Relaxed structures: ScZr2ZnN

One point defect at a time was put into ScZr2ZnN: Zr vacancy; O interstitial. The perfect cell has 30 atoms. Its lattice was held, and the atoms relaxed.

ScZr2ZnN (P4/mmm), relaxed in PBEsol:
{"group": "P4/mmm", "cell": {"a": 4.403, "c": 4.32}, "sites": [["N", "1b", 0, 0, 0.5], ["Sc", "1a", 0, 0, 0], ["Zn", "1c", 0.5, 0.5, 0], ["Zr", "2e", 0, 0.5, 0.5]]}

ScZr2ZnN (P4/mmm), relaxed in r2SCAN+D3(BJ):
{"group": "P4/mmm", "cell": {"a": 4.419, "c": 4.333}, "sites": [["N", "1b", 0, 0, 0.5], ["Sc", "1a", 0, 0, 0], ["Zn", "1c", 0.5, 0.5, 0], ["Zr", "2e", 0, 0.5, 0.5]]}

A neutral Zr vacancy in ScZr2ZnN (P4/mmm), 30-atom cell, relaxed in r2SCAN:
{"group": "C2/m", "cell": {"a": 12.438, "b": 8.876, "c": 9.779, "beta": 107.48}, "sites": [["N", "4h", 0, 0.2485, 0.5], ["N", "8j", 0.1672, 0.2498, 0.1706], ["Sc", "4e", 0.25, 0.25, 0], ["Sc", "8j", 0.0805, 0.2738, 0.335], ["Zn", "4i", 0.0813, 0, 0.8313], ["Zn", "4i", 0.0933, 0.5, 0.8468], ["Zn", "4i", 0.2371, 0, 0.4981], ["Zr", "2c", 0, 0, 0.5], ["Zr", "4g", 0, 0.2756, 0], ["Zr", "4i", 0.1495, 0, 0.1603], ["Zr", "4i", 0.1882, 0.5, 0.1785], ["Zr", "8j", 0.1668, 0.2752, 0.6614]]}

A neutral Zr vacancy in ScZr2ZnN (P4/mmm), 30-atom cell, relaxed in PBEsol:
{"group": "C2/m", "cell": {"a": 12.337, "b": 8.807, "c": 9.697, "beta": 107.44}, "sites": [["N", "4h", 0, 0.2502, 0.5], ["N", "8j", 0.1669, 0.2498, 0.1703], ["Sc", "4e", 0.25, 0.25, 0], ["Sc", "8j", 0.0806, 0.2746, 0.3351], ["Zn", "4i", 0.0812, 0, 0.8305], ["Zn", "4i", 0.0936, 0.5, 0.8475], ["Zn", "4i", 0.236, 0, 0.4975], ["Zr", "2c", 0, 0, 0.5], ["Zr", "4g", 0, 0.2742, 0], ["Zr", "4i", 0.1502, 0, 0.1604], ["Zr", "4i", 0.1878, 0.5, 0.1782], ["Zr", "8j", 0.1668, 0.274, 0.6615]]}

A neutral Zr vacancy in ScZr2ZnN (P4/mmm), 30-atom cell, relaxed in r2SCAN+D3(BJ):
{"group": "C2/m", "cell": {"a": 12.377, "b": 8.838, "c": 9.727, "beta": 107.41}, "sites": [["N", "4h", 0, 0.2493, 0.5], ["N", "8j", 0.1672, 0.2498, 0.1706], ["Sc", "4e", 0.25, 0.25, 0], ["Sc", "8j", 0.0803, 0.2751, 0.3348], ["Zn", "4i", 0.0811, 0, 0.8309], ["Zn", "4i", 0.0935, 0.5, 0.8467], ["Zn", "4i", 0.2368, 0, 0.4981], ["Zr", "2c", 0, 0, 0.5], ["Zr", "4g", 0, 0.2762, 0], ["Zr", "4i", 0.1488, 0, 0.1597], ["Zr", "4i", 0.189, 0.5, 0.1789], ["Zr", "8j", 0.1668, 0.2762, 0.6612]]}

A neutral O interstitial in ScZr2ZnN (P4/mmm), 30-atom cell, relaxed in r2SCAN:
31
Lattice="-4.4381 4.4381 4.3568 -4.4381 -4.4381 4.3568 4.4381 0 8.7136" pbc="T T T"
N 0.004 0.065 2.17
Sc -4.338 -4.149 4.355
Zn -2.219 -1.915 4.357
Sc 0.026 -0.154 4.359
Zn -2.219 2.015 4.357
Zr -4.308 2.287 6.308
N -4.442 0.065 6.543
N 0.002 0.054 6.542
Zr -2.228 -0.06 6.587
Zr 2.229 0.06 6.57
Zr -6.656 0.187 6.565
Zr -4.568 -2.151 6.762
Zr 0.092 -2.144 6.788
Zn -2.258 -2.195 8.712
Sc -4.538 0.289 8.715
Sc 0 0.285 8.714
O -6.657 0.442 8.714
Zn -2.218 2.277 8.706
Zr -0.092 -2.144 10.64
Zr -4.487 -2.174 10.703
Zr 2.228 -0.06 10.841
N -4.445 0.062 10.892
Zr -2.229 0.06 10.857
N -0.002 0.054 10.886
Zr -6.658 0.187 10.863
Zr 0.049 2.265 11.081
Zn -2.22 -2.161 13.078
Sc -4.438 -0.153 13.07
Sc -0.026 -0.154 13.068
Zn -2.18 2.243 13.072
N -4.431 0.062 15.249

A neutral O interstitial in ScZr2ZnN (P4/mmm), 30-atom cell, relaxed in PBEsol:
31
Lattice="-4.4035 4.4035 4.3198 -4.4035 -4.4035 4.3198 4.4035 0 8.6396" pbc="T T T"
N 0.001 0.065 2.156
Sc -4.306 -4.121 4.319
Zn -2.202 -1.901 4.32
Sc 0.027 -0.149 4.323
Zn -2.202 2.004 4.32
Zr -4.292 2.269 6.262
Zr -2.208 -0.04 6.533
N -4.405 0.065 6.483
N 0.002 0.054 6.485
Zr 2.21 0.064 6.515
Zr -6.605 0.169 6.511
Zr -4.515 -2.134 6.697
Zr 0.082 -2.128 6.724
Zn -2.236 -2.178 8.636
Sc -4.501 0.283 8.641
Sc 0 0.281 8.64
O -6.605 0.417 8.64
Zn -2.201 2.259 8.633
Zr -4.443 -2.154 10.615
Zr -0.082 -2.128 10.555
Zr 2.208 -0.04 10.747
N -4.407 0.062 10.802
Zr -2.21 0.064 10.764
N -0.002 0.054 10.794
Zr -6.606 0.169 10.768
Zr 0.04 2.249 10.984
Zn -2.202 -2.145 12.966
Sc -4.403 -0.15 12.959
Sc -0.027 -0.149 12.956
Zn -2.167 2.225 12.963
N -4.4 0.062 15.117

A neutral O interstitial in ScZr2ZnN (P4/mmm), 30-atom cell, relaxed in r2SCAN+D3(BJ):
31
Lattice="-4.4189 4.4189 4.3326 -4.4189 -4.4189 4.3326 4.4189 0 8.6652" pbc="T T T"
N 0.004 0.064 2.159
Sc -4.322 -4.12 4.33
Zn -2.209 -1.909 4.333
Sc 0.024 -0.165 4.336
Zn -2.209 2.006 4.333
Zr -4.29 2.276 6.265
N -4.422 0.064 6.506
N 0.002 0.054 6.506
Zr 2.219 0.06 6.534
Zr -6.627 0.187 6.52
Zr -2.218 -0.061 6.554
Zr -4.548 -2.143 6.733
Zr 0.09 -2.135 6.762
Zn -2.251 -2.185 8.663
Sc -4.516 0.299 8.667
Sc 0 0.299 8.665
O -6.628 0.442 8.665
Zn -2.21 2.268 8.657
Zr -4.468 -2.163 10.633
Zr -0.09 -2.135 10.568
Zr 2.218 -0.061 10.776
N -4.425 0.061 10.832
Zr -2.219 0.06 10.796
N -0.002 0.054 10.825
Zr -6.63 0.187 10.81
Zr 0.05 2.255 11.03
Zn -2.209 -2.151 13.006
Sc -4.419 -0.167 12.998
Sc -0.024 -0.165 12.995
Zn -2.168 2.233 12.999
N -4.413 0.061 15.163
